Relaxed structures from a DFT study of As on O's site in Y3Al5O12 (Ia-3d)

They can include metastable forms and reference structures, such as a clean host or a free molecule. Learned potentials proposed many of the starting structures, and made any amorphous part.

A periodic cell (Al40AsO95Y24, charge +4, atomic moments summing to 0.7 μB), relaxed in r2SCAN:
160
Lattice="0 0 -12.0104 0 12.0104 0 12.0104 0 0" pbc="T T T"
Al 11.927 0.01 -12.005
Al 8.991 1.499 -11.992
Al 2.975 4.513 -11.972
Y 9.006 4.493 -11.99
Al 6 5.99 -12.003
Al 12.002 5.979 -11.992
Y 2.999 7.479 -11.981
Al 8.988 7.479 -11.997
Y 8.974 10.49 -11.989
Y 3.052 1.555 -11.866
Al 3.195 10.486 -11.81
O 0.627 7.783 -11.65
O 1.836 11.621 -11.652
O 5.387 1.769 -11.633
O 6.596 4.198 -11.631
O 11.395 10.212 -11.64
O 7.775 0.365 -11.398
O 4.199 5.634 -11.389
O 10.222 6.362 -11.402
O 9.626 2.612 -10.777
O 2.384 3.385 -10.753
O 8.398 8.62 -10.787
O 3.683 9.292 -10.716
Al 6.009 2.986 -10.489
Y 11.989 3.007 -10.489
Y 6.051 8.95 -10.484
Al 0.015 9 -10.514
O 5.578 11.399 -10.259
O 11.675 0.577 -10.246
O 0.366 5.38 -10.214
O 6.375 6.589 -10.215
O 3.35 1.184 -9.604
O 8.648 4.774 -9.592
O 2.627 7.204 -9.598
O 9.355 10.789 -9.645
O 7.226 2.377 -9.365
O 4.779 3.572 -9.358
O 10.812 8.401 -9.374
O 1.251 9.629 -9.41
Al 10.483 12.005 -9.077
Al 2.987 3.02 -8.983
Al 9.016 2.989 -8.991
Al 1.495 5.991 -9
Y 4.512 5.997 -8.998
Al 7.511 5.994 -8.994
Y 10.502 5.996 -9
Al 3.018 8.961 -8.964
Al 9.012 9.002 -8.999
Y 1.499 11.979 -9.022
Al 4.512 11.991 -8.99
Y 7.501 12.005 -9.011
O 1.222 2.366 -8.612
O 10.807 3.571 -8.581
O 4.799 8.371 -8.597
O 7.226 9.622 -8.625
O 9.398 1.198 -8.385
O 2.627 4.784 -8.371
O 8.643 7.218 -8.391
O 3.371 10.785 -8.383
O 11.618 11.363 -7.887
O 5.632 0.598 -7.784
O 6.373 5.386 -7.778
O 0.369 6.612 -7.785
Al 0.033 2.981 -7.463
Y 6.032 3.019 -7.496
Al 6.021 8.995 -7.492
Y 12.004 8.963 -7.521
O 3.595 2.657 -7.191
O 8.393 3.354 -7.204
O 2.374 8.635 -7.208
O 9.637 9.391 -7.215
O 1.761 0.35 -6.652
O 10.227 5.636 -6.581
O 4.2 6.362 -6.6
O 7.821 11.649 -6.591
O 6.619 7.783 -6.358
O 5.408 10.217 -6.366
O 0.635 4.225 -6.343
O 11.505 1.759 -6.238
Al 11.927 11.935 -6.238
Al 3.054 1.432 -6.119
Y 8.973 1.506 -5.984
Al 8.973 4.522 -6.016
Y 3.019 4.552 -6.033
Al 6.005 6.005 -5.994
Al 0.004 6.057 -6.016
Al 2.993 7.502 -6.006
Y 9.001 7.513 -6.002
Y 3.028 10.471 -6.035
Al 9.039 10.515 -5.993
Al 6.035 11.989 -6.021
O 6.58 1.778 -5.612
O 5.364 4.215 -5.614
O 11.441 7.831 -5.626
O 0.603 10.307 -5.6
O 4.216 0.336 -5.408
O 7.771 5.635 -5.385
O 1.785 6.383 -5.378
O 10.294 11.663 -5.378
O 9.562 3.393 -4.778
O 3.592 8.643 -4.801
O 8.41 9.396 -4.785
O 2.305 2.357 -4.691
Al 5.964 2.997 -4.487
Y 11.786 3.275 -4.485
Al 0.012 9.048 -4.482
Y 6.042 8.991 -4.501
O 11.618 5.474 -4.207
O 5.617 6.617 -4.207
O 6.399 11.4 -4.221
As 1.494 0.869 -3.906
O 8.651 1.202 -3.608
O 3.343 4.809 -3.619
O 9.355 7.224 -3.607
O 4.697 2.402 -3.353
O 7.186 3.571 -3.353
O 10.772 9.617 -3.372
O 2.673 10.762 -3.408
O 1.218 8.437 -3.315
Y 4.602 12.005 -3.079
Al 8.966 2.984 -2.977
Al 4.5 6.021 -2.99
Y 7.49 5.993 -2.995
Al 10.466 6.025 -2.977
Y 1.473 6.066 -2.988
Al 3.063 8.94 -3.041
Al 8.987 8.995 -3.008
Al 7.522 12.007 -2.997
Y 10.474 11.965 -2.955
Al 3.043 3.169 -2.903
O 1.216 3.583 -2.665
O 10.803 2.354 -2.649
O 7.229 8.395 -2.627
O 4.809 9.578 -2.644
O 2.467 1.045 -2.388
O 9.373 4.766 -2.405
O 3.355 7.229 -2.367
O 8.648 10.8 -2.38
O 6.375 0.606 -1.797
O 5.601 5.37 -1.779
O 11.62 6.599 -1.773
Al 2.017 11.237 -1.807
O 0.296 11.355 -1.795
Al 0.005 2.967 -1.496
Y 6.029 3.006 -1.476
Y 11.861 8.911 -1.477
Al 6.013 8.983 -1.494
O 8.391 2.621 -1.204
O 3.56 3.343 -1.171
O 9.589 8.619 -1.208
O 2.426 9.559 -1.161
O 4.149 11.655 -0.714
O 10.196 0.364 -0.605
O 1.78 5.628 -0.615
O 7.782 6.349 -0.606
O 0.613 1.766 -0.359
O 11.411 4.195 -0.377
O 5.388 7.774 -0.368
O 6.582 10.22 -0.363
Al 6.032 -0.001 -0.007

A periodic cell (Al20AsO47Y12, charge +4, atomic moments summing to 0.7 μB), relaxed in r2SCAN:
80
Lattice="6.0052 6.0052 -6.0052 6.0052 6.0052 6.0052 6.0052 -6.0052 -6.0052" pbc="T T T"
O 11.647 0.62 -10.285
Al 10.491 0.035 -9.113
Al 9.089 -2.795 -8.957
O 13.254 2.375 -8.653
O 9.393 1.23 -8.396
Al 12.064 2.974 -7.505
O 8.393 3.62 -7.236
O 7.83 -0.345 -6.652
O 6.639 -4.234 -6.414
O 12.625 4.247 -6.393
Al 11.938 -0.071 -6.283
O 11.511 1.769 -6.272
Y 15.005 4.551 -6.071
Al 9.027 -1.466 -6.007
Y 8.986 1.511 -6.004
Al 9.097 4.555 -5.866
O 6.623 1.789 -5.667
O 7.799 5.662 -5.508
O 10.284 -0.323 -5.418
O 13.789 6.394 -5.429
O 8.411 -2.586 -4.798
O 9.609 3.356 -4.769
O 14.346 2.37 -4.733
Y 6.044 -3.008 -4.533
Al 5.993 3.007 -4.536
Y 11.824 3.281 -4.511
O 6.406 -0.609 -4.263
O 11.591 5.482 -4.273
O 15.346 4.832 -3.707
O 8.659 1.206 -3.648
O 9.359 7.226 -3.635
O 4.724 2.418 -3.397
O 7.218 3.593 -3.411
O 13.251 8.446 -3.355
Al 3.115 -3.095 -3.116
Y 4.606 0.006 -3.13
Y 7.498 5.982 -3.081
Al 8.986 -2.986 -3.036
Al 7.528 0.003 -3.042
Y 10.478 -0.04 -3.004
Al 8.985 2.971 -2.989
Al 10.485 6.029 -3.005
Y 13.496 6.09 -3.043
O 10.808 2.364 -2.67
O 13.256 3.59 -2.703
O 4.831 -2.46 -2.633
O 2.468 0.987 -2.457
O 8.65 -1.199 -2.406
O 9.38 4.782 -2.433
O 5.588 5.355 -1.923
O 6.377 0.625 -1.848
O 11.633 6.617 -1.812
Y 6.035 2.98 -1.53
Al 12.035 2.976 -1.536
Y 11.887 8.935 -1.513
O 8.384 2.636 -1.238
O 3.594 3.371 -1.219
O 9.586 8.663 -1.226
O 4.176 -0.326 -0.686
O 10.202 0.354 -0.66
O 7.763 6.347 -0.667
O 11.437 4.208 -0.417
Al 9.054 7.425 -0.155
Al 6.028 0.068 -0.068
Al 9.004 1.496 -0.051
Al 11.962 0.023 -0.021
Y 9.038 4.471 -0.039
Al 12.048 5.974 -0.047
Y 3.035 1.568 0.091
O 5.425 1.825 0.343
O 11.376 10.223 0.341
O 6.585 4.294 0.36
O 10.242 6.354 0.546
O 9.656 2.597 1.153
Al 6.024 3.042 1.494
As 7.449 6.984 2.071
O 8.753 4.703 2.43
O 4.768 3.601 2.607
Al 7.989 5.166 3.932
O 6.308 5.354 4.162

A periodic cell (Al20AsO47Y12, charge +5), relaxed in HSE06:
80
Lattice="6.0052 6.0052 -6.0052 6.0052 6.0052 6.0052 6.0052 -6.0052 -6.0052" pbc="T T T"
O 11.651 0.58 -10.26
Al 10.471 -0.03 -9.109
Al 9.073 2.84 -9.03
Al 9.049 -2.858 -8.914
O 13.195 2.387 -8.649
O 9.376 1.17 -8.393
Al 12 2.997 -7.514
O 8.473 3.634 -7.311
O 7.804 -0.351 -6.638
O 6.58 -4.226 -6.356
O 12.613 4.231 -6.381
Al 11.896 -0.066 -6.254
O 11.463 1.774 -6.294
Y 14.995 4.573 -6.064
Al 9 -1.468 -5.988
Y 8.957 1.484 -5.976
Al 9.217 4.517 -5.875
O 7.837 5.623 -5.786
O 6.612 1.81 -5.675
O 10.25 -0.321 -5.393
O 13.77 6.396 -5.384
O 8.38 -2.585 -4.778
O 9.626 3.323 -4.761
Y 6.014 -2.983 -4.534
Al 5.978 3.02 -4.531
Y 11.859 3.225 -4.509
O 11.553 5.435 -4.282
O 6.382 -0.6 -4.245
O 15.317 4.771 -3.699
O 8.639 1.203 -3.644
O 9.3 7.198 -3.632
O 4.729 2.407 -3.369
O 7.211 3.624 -3.418
O 13.251 8.486 -3.331
Y 4.622 0.06 -3.107
Al 8.948 -2.982 -3.013
Al 7.513 0.003 -3.029
Y 10.455 -0.044 -3.003
Al 8.971 2.956 -2.997
Y 7.465 5.997 -3.002
Al 10.467 6.023 -3.014
Y 13.466 6.042 -3.025
O 4.748 -2.398 -2.66
O 10.837 2.314 -2.692
O 13.224 3.58 -2.705
O 8.64 -1.194 -2.39
O 9.357 4.778 -2.435
O 2.403 1.132 -2.288
O 5.575 5.347 -1.896
O 6.382 0.637 -1.83
O 11.613 6.625 -1.828
Al 1.957 -0.665 -1.705
Y 6.03 2.986 -1.513
Al 12.02 2.959 -1.525
Y 11.863 8.948 -1.512
O 8.378 2.633 -1.241
O 3.592 3.379 -1.188
O 9.547 8.669 -1.196
O 4.195 -0.314 -0.722
O 10.146 0.387 -0.616
O 7.746 6.332 -0.6
O 11.413 4.205 -0.427
Al 6.033 0.067 -0.052
Y 9.064 4.475 -0.13
Al 9.05 7.418 -0.129
Al 11.88 0.042 -0.014
Al 8.955 1.531 0.004
Al 12.029 5.982 -0.048
Y 3.065 1.595 0.125
O 11.348 10.231 0.343
O 5.419 1.821 0.367
O 6.562 4.298 0.37
O 10.242 6.335 0.545
O 9.555 2.699 1.207
O 8.329 8.147 1.383
Al 6.015 3.053 1.508
As 7.523 6.727 2.222
O 8.451 5.198 2.395
O 4.739 3.579 2.62
O 6.254 5.384 4.167

A periodic cell (Al20AsO47Y12, charge +4, net moment 1 μB), relaxed in HSE06:
80
Lattice="6.0052 6.0052 -6.0052 6.0052 6.0052 6.0052 6.0052 -6.0052 -6.0052" pbc="T T T"
O 11.651 0.603 -10.255
Al 10.465 0.018 -9.093
Al 9.009 -2.858 -9.001
O 13.196 2.404 -8.666
O 9.374 1.231 -8.395
Al 12.004 3.001 -7.516
O 8.455 3.586 -7.2
O 7.804 -0.333 -6.63
O 6.597 -4.238 -6.367
O 12.581 4.257 -6.401
Al 11.913 -0.052 -6.271
O 11.49 1.771 -6.296
Al 9.003 -1.467 -6.017
Y 8.963 1.503 -5.987
Y 14.963 4.535 -6.031
Al 9.229 4.514 -5.837
O 7.842 5.626 -5.755
O 6.596 1.799 -5.663
O 10.263 -0.328 -5.421
O 13.76 6.403 -5.389
O 8.386 -2.578 -4.794
O 14.307 2.504 -4.742
O 9.671 3.313 -4.742
Y 6.001 -2.985 -4.534
Al 5.969 3.006 -4.519
Y 11.95 3.203 -4.496
O 11.571 5.439 -4.275
O 6.369 -0.602 -4.241
O 15.317 4.831 -3.671
O 9.313 7.2 -3.653
O 8.646 1.196 -3.646
O 4.721 2.399 -3.37
O 7.216 3.615 -3.422
O 13.213 8.457 -3.315
Y 4.596 0.029 -3.072
Al 8.953 -2.973 -3.019
Al 7.511 0.003 -3.031
Y 10.478 -0.04 -2.993
Al 8.992 2.945 -3.006
Y 7.477 6.006 -3.019
Al 10.475 6.023 -3.02
Y 13.47 6.069 -3.012
Al 15.032 8.946 -3.033
O 10.85 2.308 -2.685
O 13.218 3.628 -2.661
O 4.76 -2.397 -2.65
O 9.368 4.77 -2.455
O 8.64 -1.19 -2.391
O 2.434 1.047 -2.409
O 5.575 5.348 -1.904
O 6.373 0.642 -1.834
O 11.601 6.611 -1.81
Al 1.921 -0.702 -1.669
Y 6.01 2.989 -1.532
Al 12.029 2.958 -1.522
Y 11.833 8.937 -1.494
O 8.378 2.634 -1.25
O 3.565 3.364 -1.227
O 9.551 8.652 -1.224
O 4.195 -0.306 -0.688
O 7.759 6.353 -0.716
O 10.141 0.385 -0.602
O 11.409 4.206 -0.419
Y 9.085 4.493 -0.178
Al 8.988 7.477 -0.069
Al 11.859 0.026 0.002
Al 6.026 0.07 -0.046
Al 8.951 1.53 0.002
Al 12.022 5.991 -0.034
Y 3.05 1.603 0.102
O 5.421 1.847 0.354
O 6.606 4.323 0.389
O 11.325 10.22 0.382
O 10.206 6.354 0.567
O 9.549 2.71 1.191
Al 6.017 3.062 1.51
As 7.662 6.483 2.06
O 4.74 3.595 2.609
O 8.498 4.877 2.622
O 6.215 5.319 4.243

A periodic cell (Al20AsO47Y12, charge +3), relaxed in HSE06:
80
Lattice="6.0052 6.0052 -6.0052 6.0052 6.0052 6.0052 6.0052 -6.0052 -6.0052" pbc="T T T"
O 11.648 0.606 -10.243
Al 10.466 0.027 -9.075
O 13.195 2.416 -8.678
O 9.375 1.245 -8.39
Al 12.004 3.01 -7.524
O 8.443 3.574 -7.175
O 7.814 -0.334 -6.631
O 6.587 -4.246 -6.36
O 12.572 4.265 -6.415
Al 11.923 -0.04 -6.261
O 11.481 1.781 -6.311
Al 9.009 -1.471 -6.021
Y 8.966 1.512 -5.985
Y 14.953 4.525 -6.039
Al 17.851 6.017 -5.986
Al 9.221 4.513 -5.843
O 7.833 5.623 -5.754
O 6.618 1.802 -5.661
O 10.264 -0.332 -5.426
O 13.753 6.409 -5.4
O 8.393 -2.586 -4.802
O 14.304 2.647 -4.773
O 9.676 3.32 -4.738
Y 5.995 -2.978 -4.532
Al 5.971 2.996 -4.515
Y 11.977 3.184 -4.498
O 11.585 5.433 -4.272
O 6.375 -0.606 -4.241
O 15.319 4.85 -3.651
O 9.318 7.195 -3.665
O 8.654 1.195 -3.641
O 4.715 2.393 -3.376
O 7.216 3.61 -3.418
O 13.204 8.443 -3.311
Y 4.554 0.04 -3.105
Al 8.958 -2.979 -3.014
Al 7.515 -0.002 -3.029
Y 10.525 -0.027 -3.007
Al 9 2.948 -3.002
Al 14.999 3.147 -3.012
Y 7.482 6.014 -3.011
Al 10.482 6.021 -3.024
Y 13.477 6.074 -3.024
Al 15.021 8.963 -3.024
O 4.761 -2.396 -2.652
O 10.84 2.322 -2.679
O 13.215 3.632 -2.643
O 9.372 4.773 -2.451
O 8.654 -1.192 -2.397
O 2.441 1.027 -2.386
O 5.57 5.345 -1.892
O 6.36 0.645 -1.848
O 11.624 6.606 -1.829
Al 1.879 -0.694 -1.688
Al 12.028 2.949 -1.52
Y 6.007 2.99 -1.534
Y 11.81 8.923 -1.48
O 8.377 2.647 -1.247
O 3.567 3.364 -1.236
O 9.538 8.621 -1.211
O 7.745 6.371 -0.775
O 4.209 -0.307 -0.663
O 10.141 0.397 -0.592
O 11.415 4.196 -0.418
Y 9.078 4.522 -0.165
Al 6.015 0.066 -0.054
Al 8.949 1.539 0.002
Al 12.036 5.986 -0.045
Al 8.963 7.463 0.012
Y 3.038 1.593 0.074
O 5.422 1.855 0.35
O 6.626 4.324 0.391
O 11.305 10.209 0.41
O 10.283 6.361 0.501
O 9.543 2.716 1.192
Al 6.022 3.062 1.512
As 7.699 6.432 1.989
O 4.742 3.587 2.608
O 8.495 4.809 2.679
O 6.173 5.272 4.298

A periodic cell (Al20AsO47Y12, charge +2, net moment 1 μB), relaxed in HSE06:
80
Lattice="6.0052 6.0052 -6.0052 6.0052 6.0052 6.0052 6.0052 -6.0052 -6.0052" pbc="T T T"
O 11.621 0.605 -10.255
Al 10.459 -0.027 -9.102
Al 9.058 2.958 -9.021
O 13.245 2.394 -8.659
O 9.354 1.182 -8.442
Al 12.044 3.018 -7.535
O 8.394 3.422 -7.234
O 7.807 -0.358 -6.627
O 6.598 -4.244 -6.402
O 11.308 1.842 -6.449
O 12.666 4.219 -6.367
Al 11.882 0.011 -6.264
Al 9.011 -1.472 -5.98
Y 8.96 1.515 -6.016
Al 8.992 4.517 -5.99
Y 15.007 4.522 -5.998
Al 17.981 6.01 -5.99
O 6.6 1.789 -5.641
O 10.245 -0.312 -5.395
O 7.792 5.666 -5.434
O 13.797 6.371 -5.393
O 8.415 -2.613 -4.785
O 9.506 3.379 -4.768
Y 11.69 3.318 -4.552
Y 6.02 -3.012 -4.538
Al 5.984 2.997 -4.507
O 6.402 -0.611 -4.241
O 11.619 5.499 -4.207
O 15.323 4.727 -3.662
O 8.636 1.203 -3.61
O 9.367 7.233 -3.579
O 4.753 2.399 -3.384
O 7.19 3.599 -3.365
O 13.221 8.427 -3.373
Y 7.498 5.986 -3.075
Al 8.995 -2.988 -3.01
Y 4.584 -0.02 -3.041
Al 7.507 -0.001 -3.016
Y 10.451 -0.015 -2.957
Al 8.947 2.983 -2.971
Al 10.486 6.036 -2.961
Y 13.493 6.021 -3.001
Al 3.015 2.99 -2.885
O 4.843 -2.412 -2.672
O 10.753 2.374 -2.653
O 13.201 3.556 -2.709
O 8.648 -1.195 -2.389
O 9.372 4.785 -2.409
O 2.812 1.155 -2.158
O 5.591 5.369 -1.901
O 6.38 0.612 -1.804
O 11.638 6.623 -1.776
Y 5.992 3 -1.514
Al 12.006 2.96 -1.536
Y 11.992 8.984 -1.499
O 8.366 2.637 -1.199
O 3.622 3.415 -1.182
O 9.609 8.68 -1.187
O 7.784 6.364 -0.71
O 10.179 0.342 -0.62
O 4.268 -0.427 -0.54
O 11.425 4.194 -0.402
Al 9.077 7.421 -0.133
Al 6.031 0.054 -0.022
Al 8.99 1.499 -0.004
Y 9.005 4.47 0.006
Al 12.027 5.976 -0.018
Y 3.08 1.525 0.079
O 5.424 1.827 0.356
O 6.566 4.3 0.357
O 11.378 10.219 0.381
O 10.23 6.319 0.568
O 9.621 2.623 1.189
O 8.289 8.278 1.275
Al 6.011 3.051 1.501
As 7.016 6.994 1.727
O 8.756 4.723 2.481
O 4.781 3.631 2.638
Al 7.796 5.757 3.5
O 6.307 5.34 4.252

A periodic cell (Al20AsO47Y12, charge +1), relaxed in HSE06:
80
Lattice="6.0052 6.0052 -6.0052 6.0052 6.0052 6.0052 6.0052 -6.0052 -6.0052" pbc="T T T"
O 11.622 0.606 -10.253
Al 10.468 -0.036 -9.093
Al 9.053 2.957 -9.01
O 13.248 2.426 -8.667
O 9.359 1.175 -8.45
Al 12.045 3.026 -7.532
O 8.402 3.37 -7.217
O 7.817 -0.354 -6.612
O 11.308 1.848 -6.468
O 6.596 -4.242 -6.401
O 12.661 4.232 -6.367
Al 11.968 0.004 -6.246
Al 9.03 -1.472 -5.982
Al 6.016 -0.025 -6.014
Y 8.999 1.502 -6.01
Al 8.989 4.504 -6.004
Y 15.005 4.514 -5.999
Al 17.989 6.002 -5.983
O 6.594 1.78 -5.634
O 10.273 -0.331 -5.396
O 7.797 5.659 -5.434
O 13.8 6.375 -5.398
O 8.423 -2.612 -4.79
O 9.512 3.378 -4.771
O 14.248 2.293 -4.735
Y 6.018 -3.006 -4.534
Al 5.977 2.987 -4.506
Y 11.7 3.312 -4.529
As 12.917 0.975 -4.292
O 6.401 -0.609 -4.233
O 11.626 5.518 -4.204
O 15.33 4.725 -3.667
O 8.644 1.203 -3.609
O 9.373 7.243 -3.588
O 4.741 2.394 -3.393
O 7.187 3.591 -3.37
O 13.219 8.416 -3.371
Y 7.506 5.984 -3.075
Al 9.005 -2.979 -3.01
Y 4.569 -0.026 -3.035
Al 7.517 -0.002 -3.015
Al 8.948 2.994 -2.967
Al 10.486 6.045 -2.96
Y 13.499 6.012 -2.991
Y 10.49 0.036 -2.945
Al 2.988 2.979 -2.904
O 4.842 -2.411 -2.672
O 13.199 3.617 -2.677
O 10.704 2.427 -2.6
O 8.668 -1.185 -2.388
O 9.382 4.78 -2.435
O 2.811 1.163 -2.166
O 5.595 5.364 -1.891
O 6.381 0.608 -1.805
O 11.639 6.619 -1.769
Y 5.987 2.992 -1.517
Al 12.004 2.971 -1.534
Y 11.997 8.982 -1.493
O 8.356 2.634 -1.2
O 3.616 3.411 -1.194
O 9.603 8.672 -1.177
O 7.837 6.34 -0.858
O 10.187 0.346 -0.613
O 4.265 -0.433 -0.543
O 11.43 4.203 -0.388
Al 9.024 7.414 -0.119
Al 6.03 0.05 -0.02
Al 8.993 1.506 -0.004
Y 8.977 4.486 0.009
Y 3.075 1.521 0.066
O 6.595 4.232 0.314
O 5.409 1.815 0.355
O 11.374 10.216 0.392
O 10.209 6.324 0.578
O 9.617 2.631 1.192
Al 6.015 3.038 1.495
O 8.746 4.716 2.525
O 4.795 3.627 2.639
Al 7.749 5.812 3.45
O 6.325 5.31 4.287

A periodic cell (Al20AsO47Y12, net moment 1 μB), relaxed in HSE06:
80
Lattice="6.0052 6.0052 -6.0052 6.0052 6.0052 6.0052 6.0052 -6.0052 -6.0052" pbc="T T T"
Al 11.989 -0.014 -11.968
O 11.635 0.625 -10.24
Al 10.481 -0.001 -9.072
Al 9.049 2.965 -9.005
O 13.243 2.417 -8.671
O 9.359 1.198 -8.435
Al 12.037 3.019 -7.536
O 8.412 3.368 -7.209
O 7.788 -0.353 -6.629
O 11.301 1.836 -6.485
O 6.603 -4.242 -6.4
O 12.635 4.235 -6.382
Al 11.935 -0.031 -6.235
Al 8.99 -1.496 -6.028
Y 9.007 1.492 -6.002
Al 8.995 4.499 -5.992
Y 15.004 4.48 -5.976
O 6.597 1.779 -5.634
O 10.218 -0.366 -5.466
O 7.804 5.652 -5.406
O 13.797 6.373 -5.401
O 8.408 -2.622 -4.805
O 14.495 2.601 -4.794
O 9.544 3.373 -4.769
Y 6.017 -3.005 -4.535
Al 5.989 2.981 -4.496
Y 11.768 3.276 -4.528
As 12.725 0.859 -4.251
O 6.397 -0.606 -4.236
O 11.63 5.509 -4.204
O 8.649 1.196 -3.605
O 15.348 4.788 -3.626
O 9.377 7.239 -3.608
O 4.785 2.374 -3.363
O 7.206 3.59 -3.37
O 13.213 8.422 -3.368
Y 7.517 6.001 -3.05
Al 9.009 -2.988 -3.013
Y 4.554 -0.017 -3.034
Al 7.516 -0.01 -3.015
Al 2.991 2.986 -2.991
Al 8.966 2.996 -2.969
Al 10.488 6.044 -2.967
Y 13.504 6.014 -2.993
Y 10.492 0.015 -2.908
O 4.842 -2.407 -2.678
O 13.197 3.635 -2.673
O 10.704 2.447 -2.583
O 8.647 -1.208 -2.391
O 9.376 4.793 -2.424
O 2.788 1.146 -2.201
O 5.612 5.361 -1.897
O 6.382 0.598 -1.803
O 11.636 6.616 -1.773
Y 5.994 2.972 -1.523
Al 12.01 2.977 -1.533
Y 11.98 8.977 -1.487
O 8.367 2.629 -1.202
O 3.595 3.387 -1.227
O 9.621 8.65 -1.225
O 7.838 6.367 -0.815
O 4.254 -0.424 -0.551
O 10.205 0.351 -0.596
O 11.424 4.203 -0.381
Al 9.007 7.475 -0.052
Al 6.023 0.041 -0.018
Y 3.059 1.515 0.035
Al 8.997 1.5 -0.003
Y 8.969 4.505 0.007
Al 12.008 5.985 -0.011
O 6.604 4.195 0.28
O 5.402 1.809 0.356
O 11.369 10.207 0.421
O 10.204 6.335 0.588
O 9.612 2.63 1.195
Al 6.013 3.04 1.489
O 8.742 4.715 2.512
O 4.793 3.632 2.627
Al 7.71 5.798 3.423
O 6.345 5.272 4.354

A periodic cell (Al20AsO47Y12, charge -1), relaxed in HSE06:
80
Lattice="6.0052 6.0052 -6.0052 6.0052 6.0052 6.0052 6.0052 -6.0052 -6.0052" pbc="T T T"
Al 11.997 -0.01 -11.972
O 11.641 0.635 -10.236
Al 10.491 0.028 -9.051
Al 9.039 2.971 -8.991
Al 15.008 3.005 -9.004
O 13.23 2.415 -8.68
O 9.354 1.218 -8.427
Al 12.029 3.012 -7.539
O 8.406 3.356 -7.194
O 7.76 -0.354 -6.638
O 11.27 1.826 -6.511
O 6.612 -4.234 -6.398
O 12.636 4.217 -6.383
Al 11.89 -0.049 -6.212
Al 8.951 -1.509 -6.044
Y 8.995 1.485 -6
Al 8.998 4.495 -5.992
Y 15.029 4.504 -6.01
O 6.579 1.781 -5.632
O 10.169 -0.389 -5.497
O 7.81 5.651 -5.403
O 13.8 6.383 -5.409
O 8.389 -2.635 -4.812
O 14.68 2.762 -4.795
O 9.554 3.364 -4.774
Y 6.01 -3 -4.535
Al 5.982 2.983 -4.489
Y 11.8 3.235 -4.528
As 12.711 0.832 -4.291
O 6.395 -0.6 -4.234
O 11.642 5.5 -4.202
O 8.652 1.2 -3.611
O 15.359 4.835 -3.585
O 9.375 7.232 -3.616
O 7.214 3.586 -3.373
O 13.204 8.416 -3.36
O 4.819 2.364 -3.327
Y 4.547 -0.015 -3.026
Al 7.529 -0.016 -3.016
Al 3.015 3.013 -3
Al 8.982 2.998 -2.972
Y 7.52 5.994 -3.047
Al 10.49 6.039 -2.973
Y 13.51 6.011 -2.998
Y 10.532 0.02 -2.947
O 4.841 -2.401 -2.682
O 13.207 3.633 -2.664
O 10.719 2.449 -2.586
O 8.647 -1.221 -2.401
O 9.383 4.785 -2.438
O 2.794 1.14 -2.187
O 5.614 5.355 -1.89
O 6.391 0.585 -1.799
O 11.63 6.616 -1.776
Y 6.012 2.957 -1.519
Al 12.012 2.983 -1.53
Y 11.958 8.975 -1.482
O 8.372 2.637 -1.206
O 3.59 3.375 -1.223
O 9.592 8.621 -1.221
O 7.853 6.348 -0.874
O 4.257 -0.429 -0.551
O 10.227 0.379 -0.598
O 11.416 4.205 -0.375
Al 6.027 0.021 -0.013
Y 3.06 1.507 0.034
Al 9.007 1.51 -0.007
Y 8.941 4.526 0.023
Al 11.984 5.992 -0.01
Al 8.92 7.485 0.03
O 6.599 4.165 0.272
O 5.402 1.793 0.352
O 11.38 10.217 0.428
O 10.184 6.338 0.603
O 9.603 2.636 1.202
Al 6.007 3.026 1.491
O 8.742 4.708 2.535
O 4.787 3.61 2.627
Al 7.678 5.831 3.372
O 6.359 5.269 4.365

A periodic cell (Al20AsO47Y12, charge +5), relaxed in DD-RSH-CAM:
80
Lattice="6.0052 6.0052 -6.0052 6.0052 6.0052 6.0052 6.0052 -6.0052 -6.0052" pbc="T T T"
O 11.658 0.555 -10.258
Al 10.477 -0.03 -9.107
Al 9.08 2.82 -9.034
Al 9.069 -2.83 -8.891
O 13.2 2.4 -8.656
O 9.372 1.165 -8.411
Al 12.012 2.994 -7.516
O 8.488 3.666 -7.357
O 7.8 -0.35 -6.618
O 6.539 -4.234 -6.361
O 12.612 4.22 -6.374
Al 11.889 -0.068 -6.258
O 11.472 1.775 -6.301
Y 14.992 4.578 -6.072
Al 8.995 -1.467 -5.981
Y 8.943 1.479 -5.962
Al 9.217 4.52 -5.925
O 7.85 5.626 -5.847
O 6.597 1.814 -5.673
O 10.239 -0.314 -5.402
O 13.77 6.393 -5.393
O 8.394 -2.595 -4.784
O 9.602 3.339 -4.788
Y 6.026 -2.985 -4.541
Al 5.978 3.02 -4.521
Y 11.826 3.234 -4.51
O 11.573 5.439 -4.264
O 6.379 -0.586 -4.235
O 15.316 4.778 -3.679
O 8.637 1.206 -3.635
O 9.304 7.188 -3.627
O 7.207 3.611 -3.407
O 4.733 2.416 -3.35
O 13.25 8.499 -3.33
Y 4.633 0.057 -3.088
Al 8.949 -2.983 -3.021
Al 7.517 0.004 -3.027
Y 10.448 -0.04 -2.996
Al 8.965 2.964 -3.001
Y 7.472 6.004 -2.986
Al 10.472 6.019 -3.018
Y 13.461 6.044 -3.025
O 4.756 -2.427 -2.666
O 10.814 2.346 -2.692
O 13.23 3.537 -2.715
O 8.644 -1.194 -2.406
O 9.358 4.783 -2.445
O 2.41 1.118 -2.253
O 5.576 5.363 -1.894
O 6.392 0.626 -1.828
O 11.615 6.614 -1.83
Al 1.902 -0.667 -1.728
Y 6.044 2.983 -1.507
Al 12.012 2.954 -1.529
Y 11.838 8.938 -1.511
O 8.39 2.635 -1.238
O 3.584 3.387 -1.176
O 9.528 8.665 -1.19
O 4.247 -0.312 -0.681
O 10.135 0.382 -0.599
O 7.752 6.323 -0.603
O 11.432 4.2 -0.426
Y 9.076 4.472 -0.14
Al 9.054 7.403 -0.135
Al 11.867 0.036 -0.012
Al 6.038 0.068 -0.047
Al 8.95 1.529 0.002
Al 12.025 5.976 -0.046
Y 3.087 1.584 0.123
O 5.441 1.827 0.367
O 6.537 4.3 0.366
O 11.345 10.219 0.357
O 10.251 6.326 0.524
O 9.537 2.697 1.204
O 8.377 8.115 1.389
Al 6.016 3.058 1.51
As 7.554 6.797 2.243
O 8.434 5.268 2.377
O 4.737 3.562 2.617
O 6.212 5.359 4.195
